Relaxed structures: In3GaTe2Se2

The amount of Hg in In3GaTe2Se2 was varied, by putting it in place of one In atom (site 1 of 3) in cells of 32 and 16 atoms. In each cell the atoms and the lattice relaxed.

Hg substituting for In (site 1 of 3) in In3GaTe2Se2 (P3m1), 8.33% Hg, relaxed in PBE+D3(BJ) (VASP):
{"group": "P3m1", "cell": {"a": 8.233, "c": 16.705}, "sites": [["Ga", "1b", "1/3", "2/3", 0.5863], ["Ga", "3d", 0.3371, 0.1685, 0.5823], ["Hg", "1b", "1/3", "2/3", 0.4366], ["In", "1a", 0, 0, 0.0818], ["In", "1a", 0, 0, 0.9141], ["In", "3d", 0, 0.5, 0.9146], ["In", "3d", 0.3411, 0.1705, 0.4251], ["In", "3d", 0.5005, 0.0009, 0.0823], ["Se", "1c", "2/3", "1/3", 0.157], ["Se", "1c", "2/3", "1/3", 0.8405], ["Se", "3d", 0.1666, 0.3332, 0.156], ["Se", "3d", 0.1668, 0.3336, 0.84], ["Te", "1a", 0, 0, 0.34], ["Te", "1a", 0, 0, 0.655], ["Te", "3d", 0.0059, 0.503, 0.3358], ["Te", "3d", 0.5012, 0.0024, 0.6601]]}

Hg substituting for In (site 1 of 3) in In3GaTe2Se2 (P3m1), 16.7% Hg, relaxed in PBE+D3(BJ) (VASP):
16
Lattice="-2.0473 -3.5461 0 -2.0473 3.5461 0 0 0 -33.5219" pbc="T T T"
In -2.047 1.182 -32.127
Se -2.047 -1.182 -30.864
Te -2.047 1.182 -27.815
Ga 0 0 -26.544
In 0 0 -23.932
Te -2.047 1.182 -22.417
Se -2.047 -1.182 -19.36
In -2.047 1.182 -18.102
In -2.047 1.182 -15.304
Se -2.047 -1.182 -14.051
Te -2.047 1.182 -11.026
Ga 0 0 -9.755
Hg 0 0 -7.224
Te -2.047 1.182 -5.593
Se -2.047 -1.182 -2.657
In -2.047 1.182 -1.405
